Relaxed structures: MgSnO2

In MgSnO2, one O atom in 16 (next to 1 Mg and 3 Sn) was replaced by N, F or Cl. All runs used one cell of 32 atoms, in which the atoms and the lattice relaxed.

MgSnO2 (Ama2), relaxed in optPBE-vdW (VASP):
{"group": "Ama2", "cell": {"a": 8.28, "b": 7.409, "c": 9.287}, "sites": [["Mg", "4a", 0, 0, 0.0065], ["Mg", "4b", 0.25, 0.2585, 0.9686], ["O", "4b", 0.25, 0.0132, 0.542], ["O", "4b", 0.25, 0.4875, 0.4896], ["O", "8c", 0.0095, 0.2677, 0.9877], ["Sn", "4a", 0, 0, 0.6346], ["Sn", "4b", 0.25, 0.2244, 0.3834]]}

MgSnO2 (Ama2), relaxed in LDA (CP2K):
{"group": "Ama2", "cell": {"a": 8.133, "b": 7.264, "c": 8.687}, "sites": [["Mg", "4a", 0, 0, 0.0218], ["Mg", "4b", 0.25, 0.2589, 0.9576], ["O", "4b", 0.25, 0.0161, 0.5387], ["O", "4b", 0.25, 0.4851, 0.4994], ["O", "8c", 0.0081, 0.2696, 0.9843], ["Sn", "4a", 0, 0, 0.6353], ["Sn", "4b", 0.25, 0.2318, 0.3786]]}

N substituting for O (next to 1 Mg and 3 Sn) in MgSnO2 (Ama2), 1 in 16, spin-polarized, relaxed in HSE06 (our DFT code):
32
Lattice="0 -7.4076 0.0118 8.1078 0 0 0 -0.015 9.3078" pbc="T T T"
Mg 0.004 -7.344 0.023
Mg 4.05 -7.344 0.023
O 6.081 -3.713 0.333
O 2.027 -3.54 0.38
Sn 4.068 -3.619 1.216
Sn 8.094 -3.619 1.216
Sn 2.027 -5.798 3.546
Sn 6.081 -1.753 3.837
Mg 6.081 -5.691 4.343
Mg 2.027 -1.882 4.432
O 4.091 -5.747 4.495
O 8.07 -5.747 4.495
O 2.027 -3.875 4.502
O 6.081 -3.703 4.558
O 0.066 -1.831 4.648
O 3.988 -1.831 4.648
Mg 0.024 -3.799 4.686
Mg 4.03 -3.799 4.686
O 2.027 -7.377 4.933
N 6.081 -0.169 5.134
Sn 4.062 -0.018 5.849
Sn 8.1 -0.018 5.849
Sn 6.081 -5.339 8.265
Sn 2.027 -1.981 8.251
Mg 6.081 -1.857 8.971
Mg 2.027 -5.457 9.103
O 6.081 -7.28 9.178
O 4.111 -1.93 9.219
O 8.051 -1.93 9.219
O 2.027 -0.046 9.165
O 0.046 -5.376 9.263
O 4.008 -5.376 9.263

N substituting for O (next to 1 Mg and 3 Sn) in MgSnO2 (Ama2), 1 in 16, spin-polarized, relaxed in PBEsol (our DFT code):
32
Lattice="0 -7.4432 -0.0137 8.1392 0 0 0 0.0168 8.8274" pbc="T T T"
Mg 0.002 -7.394 0.095
Mg 4.067 -7.394 0.095
O 6.104 -3.75 0.258
O 2.035 -3.567 0.312
Sn 4.087 -3.654 1.163
Sn 8.122 -3.654 1.163
Sn 2.035 -5.743 3.304
Sn 6.104 -1.766 3.517
Mg 6.104 -5.676 4.073
O 4.11 -5.736 4.22
O 8.099 -5.736 4.22
Mg 2.035 -1.866 4.166
O 2.035 -3.867 4.369
O 6.104 -3.688 4.407
O 0.073 -1.809 4.351
O 3.996 -1.809 4.351
Mg 0.014 -3.783 4.529
Mg 4.055 -3.783 4.529
O 2.035 -7.378 4.643
N 6.104 -0.161 4.826
Sn 4.093 -0.01 5.562
Sn 8.115 -0.01 5.562
Sn 6.104 -5.395 7.756
Sn 2.035 -1.916 7.758
Mg 6.104 -1.837 8.458
Mg 2.035 -5.469 8.574
O 0.048 -5.391 8.725
O 4.022 -5.391 8.725
O 4.127 -1.913 8.698
O 8.081 -1.913 8.698
O 6.104 -7.297 8.776
O 2.035 -0.029 8.791

N substituting for O (next to 1 Mg and 3 Sn) in MgSnO2 (Ama2), 1 in 16, spin-polarized, relaxed in r2SCAN (our DFT code):
32
Lattice="0 -7.3744 0.0002 8.1348 0 0 0 -0.0005 9.1968" pbc="T T T"
Mg 0.003 -7.317 0.037
Mg 4.064 -7.317 0.037
O 6.101 -3.705 0.352
O 2.034 -3.523 0.385
Sn 4.08 -3.606 1.218
Sn 8.123 -3.606 1.218
Sn 2.034 -5.768 3.486
Sn 6.101 -1.719 3.741
Mg 6.101 -5.66 4.266
O 4.11 -5.721 4.417
O 8.093 -5.721 4.417
Mg 2.034 -1.857 4.355
O 2.034 -3.854 4.456
O 6.101 -3.672 4.501
Mg 0.018 -3.768 4.635
Mg 4.049 -3.768 4.635
O 0.074 -1.799 4.57
O 3.993 -1.799 4.57
O 2.034 -7.325 4.899
N 6.101 -0.166 5.101
Sn 4.078 -0.014 5.797
Sn 8.124 -0.014 5.797
Sn 6.101 -5.295 8.149
Sn 2.034 -1.965 8.132
Mg 6.101 -1.844 8.839
Mg 2.034 -5.416 8.958
O 6.101 -7.232 9.074
O 0.051 -5.335 9.132
O 4.016 -5.335 9.132
O 4.128 -1.92 9.086
O 8.074 -1.92 9.086
O 2.034 -0.041 9.07

N substituting for O (next to 1 Mg and 3 Sn) in MgSnO2 (Ama2), 1 in 16, spin-polarized, relaxed in optPBE-vdW (VASP):
32
Lattice="0 -7.4864 0.0058 8.2557 0 0 0 -0.0078 9.206" pbc="T T T"
Mg 0.004 -7.419 0.112
Mg 4.124 -7.419 0.112
O 6.192 -3.755 0.31
O 2.064 -3.583 0.345
Sn 4.138 -3.663 1.217
Sn 8.245 -3.663 1.217
Sn 2.064 -5.836 3.467
Sn 6.192 -1.778 3.705
Mg 6.192 -5.743 4.256
O 4.19 -5.793 4.395
O 8.194 -5.793 4.395
Mg 2.064 -1.902 4.351
O 2.064 -3.919 4.551
O 6.192 -3.743 4.586
O 0.089 -1.857 4.554
O 4.039 -1.857 4.554
Mg 0.017 -3.837 4.723
Mg 4.11 -3.837 4.723
O 2.064 -7.451 4.866
N 6.192 -0.176 5.056
Sn 4.149 -0.024 5.791
Sn 8.235 -0.024 5.791
Sn 6.192 -5.406 8.126
Sn 2.064 -1.97 8.118
Mg 2.064 -5.504 8.93
Mg 6.192 -1.863 8.866
O 0.069 -5.439 9.105
O 4.059 -5.439 9.105
O 4.202 -1.925 9.086
O 8.181 -1.925 9.086
O 2.064 -0.032 9.141
O 6.192 -7.347 9.162
